Magnetic moments of Cs2Mn2Ge2O7 (P-31m)

The starting structure is that of K2Mg2Si2O7 (P-31m), with Mg replaced by Mn, Si replaced by Ge, and K replaced by Cs.

VASP relaxed the atoms and the lattice in PBE+U, with PBE PAW potentials (O, Mn_pv, Ge_d, Cs_sv), a 520 eV cutoff, Gaussian smearing of 0.05 eV, U = 3.9 eV on Mn d and 5×5×2 k-points along the computed cell's own vectors. r2SCAN was run once at that geometry, with no U, from the same starting spins. The spins are collinear and spin–orbit coupling is left out, so no moment has an orbital part. An atom's moment is the part within a sphere round it, so the atoms' moments needn't add up to the cell's. In a test, such moments on V to Ni lay typically 0.2 to 0.4 μB from measured ordered moments. In a test, a search of spin orders like the one below ended with antiparallel spins for three in four known antiferromagnets, and with parallel ones for seven in eight ferromagnets.

Computing times, on virtual CPUs of a shared server
Method | k-points | Work | Runs | Total CPU time
PBE+U (VASP) | 5×5×2 | 1 cell of 26 atoms, relaxed | 8 | 2.6 h
r2SCAN (VASP) | 5×5×2 | 1 cell of 26 atoms, fixed geometry | 1 | 51 min
A total includes any relaxation, mostly from another method's geometry, and further runs for band edges, spin states, other properties or references, whose cells and meshes can differ.

The PBE+U formation energy is against the pure elements, each relaxed by the same method but with no U on Mn. It includes the fitted corrections of Wang et al. (2021) that the Materials Project uses: −0.687 eV for each O and −1.668 eV for each Mn. In a test on known compounds, such values lay typically 0.05 eV per atom from measured enthalpies, and over 0.18 in one case of ten. It doesn't show whether the crystal is stable against other compounds.

The crystal is trigonal (P-31m). Its 26-atom cell in extended XYZ format, in Å:
26
Lattice="5.5967 0 0 -2.7983 4.8468 0 0 0 14.2889" pbc="T T T"
O 0 0 3.572
O 3.862 0 1.23
O 0.867 1.502 1.23
O -1.931 3.345 1.23
O 1.735 0 5.914
O 1.931 3.345 5.914
O -0.867 1.502 5.914
O 0 0 10.717
O 3.862 0 8.375
O 0.867 1.502 8.375
O -1.931 3.345 8.375
O 1.735 0 13.059
O 1.931 3.345 13.059
O -0.867 1.502 13.059
Mn 2.798 1.616 0
Mn 0 3.231 0
Mn 2.798 1.616 7.144
Mn 0 3.231 7.144
Ge 0 0 5.479
Ge 0 0 1.665
Ge 0 0 12.624
Ge 0 0 8.809
Cs 0 3.231 3.572
Cs 2.798 1.616 3.572
Cs 0 3.231 10.717
Cs 2.798 1.616 10.717

Spin moments in μB, in the same order of atoms:
PBE+U: 0.00 0.00 0.00 0.00 0.00 0.00 0.00 0.00 0.00 0.00 0.00 0.00 0.00 0.00 4.64 −4.64 −4.64 4.64 0.00 0.00 0.00 0.00 0.00 0.00 0.00 0.00
r2SCAN: 0.00 0.00 0.00 0.00 0.00 0.00 0.00 0.00 0.00 0.00 0.00 0.00 0.00 0.00 4.56 −4.56 −4.56 4.56 0.00 0.00 0.00 0.00 0.00 0.00 0.00 0.00

Property | Method and value
Net spin moment of the 26-atom cell | PBE+U gives 0.00 μB, r2SCAN gives 0.00 μB
Formation energy | PBE+U gives −1.989 eV/atom
Volume | PBE+U gives 14.91 Å³ per atom

In PBE+U the state given has antiparallel spins that cancel, and a gap at the computed k-points. Its spins started with sizes of 5 μB on Mn. The cell was doubled to hold this order. The crystal was first relaxed from a start with parallel spins, and two other patterns of signs were then tried at that geometry. The lower lay 25 meV per atom of Mn below the first state, so it was relaxed in its turn and is the one given. The first had parallel spins, with a net moment of 19.99 μB for this cell. An order that wasn't tried may lie lower. The relaxation kept the symmetry of the atoms and their starting spins. Any distortions of under 0.02 Å were then averaged out.